Relaxed structures: BeTe

In BeTe, one Te atom in 27 was replaced by P, S or Br. All runs used one cell of 54 atoms, in which the atoms and the lattice relaxed.

BeTe (F-43m), relaxed in PBEsol0 (VASP):
{"group": "F-43m", "cell": {"a": 5.589}, "sites": [["Be", "4a", 0, 0, 0], ["Te", "4d", 0.25, 0.25, 0.75]]}

P substituting for Te in BeTe (F-43m), 1 in 27, relaxed in r2SCAN (our DFT code):
{"group": "F-43m", "cell": {"a": 16.891}, "sites": [["Be", "4a", 0, 0, 0], ["Be", "16e", 0.1667, 0.1667, 0.3333], ["Be", "16e", 0.1762, 0.1762, 0.6762], ["Be", "24f", 0, 0, 0.3325], ["Be", "48h", 0.0008, 0.1664, 0.8336], ["P", "4d", 0.25, 0.25, 0.75], ["Te", "16e", 0.0833, 0.0833, 0.0833], ["Te", "16e", 0.0833, 0.0833, 0.4167], ["Te", "24g", 0.083, 0.25, 0.25], ["Te", "48h", 0.0849, 0.0849, 0.7497]]}

P substituting for Te in BeTe (F-43m), 1 in 27, relaxed in PBEsol (our DFT code):
{"group": "F-43m", "cell": {"a": 16.734}, "sites": [["Be", "4a", 0, 0, 0], ["Be", "16e", 0.1667, 0.1667, 0.3333], ["Be", "16e", 0.1759, 0.1759, 0.6759], ["Be", "24f", 0, 0, 0.3325], ["Be", "48h", 0.0008, 0.1664, 0.8336], ["P", "4d", 0.25, 0.25, 0.75], ["Te", "16e", 0.0833, 0.0833, 0.4167], ["Te", "16e", 0.0833, 0.0833, 0.0833], ["Te", "24g", 0.083, 0.25, 0.25], ["Te", "48h", 0.085, 0.085, 0.7495]]}

S substituting for Te in BeTe (F-43m), 1 in 27, relaxed in r2SCAN (our DFT code):
{"group": "F-43m", "cell": {"a": 16.892}, "sites": [["Be", "4a", 0, 0, 0], ["Be", "16e", 0.1668, 0.1668, 0.3332], ["Be", "16e", 0.1744, 0.1744, 0.6744], ["Be", "24f", 0, 0, 0.3335], ["Be", "48h", 0.0003, 0.1665, 0.8335], ["S", "4d", 0.25, 0.25, 0.75], ["Te", "16e", 0.0833, 0.0833, 0.0833], ["Te", "16e", 0.0834, 0.0834, 0.4166], ["Te", "24g", 0.0832, 0.25, 0.25], ["Te", "48h", 0.0851, 0.0851, 0.75]]}

S substituting for Te in BeTe (F-43m), 1 in 27, relaxed in PBEsol (our DFT code):
{"group": "F-43m", "cell": {"a": 16.736}, "sites": [["Be", "4a", 0, 0, 0], ["Be", "16e", 0.1668, 0.1668, 0.3332], ["Be", "16e", 0.1746, 0.1746, 0.6746], ["Be", "24f", 0, 0, 0.3333], ["Be", "48h", 0.0002, 0.1665, 0.8335], ["S", "4d", 0.25, 0.25, 0.75], ["Te", "16e", 0.0833, 0.0833, 0.0833], ["Te", "16e", 0.0834, 0.0834, 0.4166], ["Te", "24g", 0.0832, 0.25, 0.25], ["Te", "48h", 0.0851, 0.0851, 0.7499]]}

S substituting for Te in BeTe (F-43m), 1 in 27, relaxed in HSE06 (VASP):
{"group": "F-43m", "cell": {"a": 16.805}, "sites": [["Be", "4a", 0, 0, 0], ["Be", "16e", 0.1668, 0.1668, 0.3332], ["Be", "16e", 0.1744, 0.1744, 0.6744], ["Be", "24f", 0, 0, 0.3334], ["Be", "48h", 0.0002, 0.1665, 0.8335], ["S", "4d", 0.25, 0.25, 0.75], ["Te", "16e", 0.0833, 0.0833, 0.0833], ["Te", "16e", 0.0834, 0.0834, 0.4166], ["Te", "24g", 0.0832, 0.25, 0.25], ["Te", "48h", 0.0851, 0.0851, 0.75]]}

S substituting for Te in BeTe (F-43m), 1 in 27, relaxed in PBEsol0 (VASP):
{"group": "F-43m", "cell": {"a": 16.685}, "sites": [["Be", "4a", 0, 0, 0], ["Be", "16e", 0.1668, 0.1668, 0.3332], ["Be", "16e", 0.1745, 0.1745, 0.6745], ["Be", "24f", 0, 0, 0.3333], ["Be", "48h", 0.0002, 0.1665, 0.8335], ["S", "4d", 0.25, 0.25, 0.75], ["Te", "16e", 0.0833, 0.0833, 0.0833], ["Te", "16e", 0.0834, 0.0834, 0.4166], ["Te", "24g", 0.0832, 0.25, 0.25], ["Te", "48h", 0.0851, 0.0851, 0.75]]}

Br substituting for Te in BeTe (F-43m), 1 in 27, relaxed in r2SCAN (our DFT code):
{"group": "F-43m", "cell": {"a": 16.955}, "sites": [["Be", "4a", 0, 0, 0], ["Be", "16e", 0.1628, 0.1628, 0.6628], ["Be", "16e", 0.1667, 0.1667, 0.3333], ["Be", "24f", 0, 0, 0.334], ["Be", "48h", 0.0005, 0.1668, 0.1668], ["Br", "4d", 0.25, 0.25, 0.75], ["Te", "16e", 0.0833, 0.0833, 0.0833], ["Te", "16e", 0.0834, 0.0834, 0.4166], ["Te", "24g", 0.0835, 0.25, 0.25], ["Te", "48h", 0.0836, 0.0836, 0.7504]]}

Br substituting for Te in BeTe (F-43m), 1 in 27, relaxed in PBEsol (our DFT code):
{"group": "F-43m", "cell": {"a": 16.795}, "sites": [["Be", "4a", 0, 0, 0], ["Be", "16e", 0.1639, 0.1639, 0.6639], ["Be", "16e", 0.1667, 0.1667, 0.3333], ["Be", "24f", 0, 0, 0.3339], ["Be", "48h", 0.0005, 0.1668, 0.1668], ["Br", "4d", 0.25, 0.25, 0.75], ["Te", "16e", 0.0833, 0.0833, 0.0833], ["Te", "16e", 0.0834, 0.0834, 0.4166], ["Te", "24g", 0.0835, 0.25, 0.25], ["Te", "48h", 0.0836, 0.0836, 0.7505]]}

Br substituting for Te in BeTe (F-43m), 1 in 27, relaxed in HSE06 (VASP):
{"group": "F-43m", "cell": {"a": 16.867}, "sites": [["Be", "4a", 0, 0, 0], ["Be", "16e", 0.1634, 0.1634, 0.6634], ["Be", "16e", 0.1667, 0.1667, 0.3333], ["Be", "24f", 0, 0, 0.3339], ["Be", "48h", 0.0005, 0.1668, 0.1668], ["Br", "4d", 0.25, 0.25, 0.75], ["Te", "16e", 0.0833, 0.0833, 0.0833], ["Te", "16e", 0.0834, 0.0834, 0.4166], ["Te", "24g", 0.0835, 0.25, 0.25], ["Te", "48h", 0.0836, 0.0836, 0.7504]]}
